Computed properties of W2MoAl (P42/mmc)

The starting structure is a calculated one from the Open Quantum Materials Database.

Method
r2SCAN: meta-GGA DFT (our DFT code), gave the structure
PBEsol: plane-wave DFT (our DFT code), relaxed for itself

Computing times, on virtual CPUs of a shared AMD EPYC server
Method | k-points | One run
r2SCAN (our DFT code) | 7×7×7 | 45 s on 1 CPU
PBEsol (our DFT code) | 7×7×7 | 23 s on 1 CPU
SCAN (GPAW) | 7×7×7 | not given
TM (VASP) | 7×7×7 | not given
HSE06 (our DFT code) | 6×6×6 | 58 s on 4 CPUs
HISS (our DFT code) | 6×6×6 | 59 s on 4 CPUs
PBEsol+DMFT (w2dynamics) | 8×8×8 | not given
One run is the wall time to compute the 8-atom cell from scratch, at fixed geometry with those k-points, plus any analysis of its bands, orbitals and charges, which differs between methods. DMFT's k-points and times are for primitive cells, which can have fewer atoms, and one run covers its bands and all the iterations of its loop.

The resistivity is only the part that phonons cause in a perfect, ordered crystal, by the Boltzmann equation with harmonic phonons and no thermal expansion. In tests, half of 74 compounds measured 1.1 to 2 times r2SCAN's value, or 1.2 to 2.1 times PBEsol's, in part from their defects. A quarter measured more, carbides often several times as much, and a few about a third less than was computed. Spin-orbit coupling is left out, and can matter with W: in tests with Ta, W, Re, Ir and Pt, leaving it out put the resistivity 4 to 36% low. The mean over directions is the inverse of the mean conductivity, and is near a polycrystal's value.

Structure
{"space_group": "P42/mmc (No. 131)", "abc_angstrom": [4.986, 4.986, 4.917], "angles": [90, 90, 90], "sites": [["Al", "2c", 0, 0.5, 0], ["Mo", "2f", 0.5, 0.5, 0.25], ["W", "4j", 0.2496, 0, 0]]}

Properties
Formation energy (eV/atom): r2SCAN gives −0.143, PBEsol gives −0.132
Volume per atom (Å³): r2SCAN gives 15.28, PBEsol gives 15.09
Resistivity from phonons at 300 K (mean over directions), in μΩ cm: r2SCAN gives 21.0, PBEsol gives 20.5
Bulk modulus (GPa): PBEsol gives 259

It has no band gap in r2SCAN, and the states at the Fermi level are mainly W d and Mo d. It has none in HSE06 or HISS either. The force field EAM disagrees on the volume per atom, giving 16.67 Å³. Dynamical mean-field theory (PBEsol+DMFT in w2dynamics; U = 3.2 eV and J = 0.53 eV on Mo d) describes the paramagnet at 600 K. Such results depend on U and J. The paramagnet is a Fermi liquid. It has a mass enhancement of 1.0 and no large unscreened d moment.

Stability
At 0 K, r2SCAN finds no imaginary vibration in a supercell of 96 atoms.